Relaxed structures: W2S3Se

The amount of V in W2S3Se was varied, by putting it in place of one W atom (next to 6 S) in cells of 24 and 12 atoms. In each cell the atoms and the lattice relaxed.

V substituting for W (next to 6 S) in W2S3Se (P3m1), 12.5% V, relaxed in PBE+D3(BJ) (GPAW):
{"group": "P3m1", "cell": {"a": 6.378, "c": 12.11}, "sites": [["S", "1b", "1/3", "2/3", 0.8727], ["S", "1c", "2/3", "1/3", 0.3826], ["S", "1c", "2/3", "1/3", 0.6382], ["S", "3d", 0.1696, 0.3391, 0.3846], ["S", "3d", 0.1697, 0.3393, 0.6359], ["S", "3d", 0.3331, 0.1666, 0.8726], ["Se", "1b", "1/3", "2/3", 0.143], ["Se", "3d", 0.3332, 0.1666, 0.1431], ["V", "1b", "1/3", "2/3", 0.5105], ["W", "1c", "2/3", "1/3", 0.0002], ["W", "3d", 0.1667, 0.3334, 0.0002], ["W", "3d", 0.3327, 0.1663, 0.5105]]}

V substituting for W (next to 6 S) in W2S3Se (P3m1), 25% V, spin-polarized, relaxed in PBE+D3(BJ) (GPAW):
12
Lattice="3.183 0 0.0018 -1.5931 0.0001 2.7557 0 -24.2529 -0.0008" pbc="T T T"
S 1.591 -22.764 0.918
W 1.591 -18.324 0.919
Se 1.591 -13.802 0.919
S 1.591 -10.52 0.919
V 1.591 -6.185 0.919
Se 1.591 -1.794 0.919
S -0.001 -19.889 1.837
S -0.001 -16.76 1.837
W -0.001 -12.07 1.837
S -0.001 -7.658 1.837
S -0.001 -4.705 1.837
W -0.001 -0.06 1.837
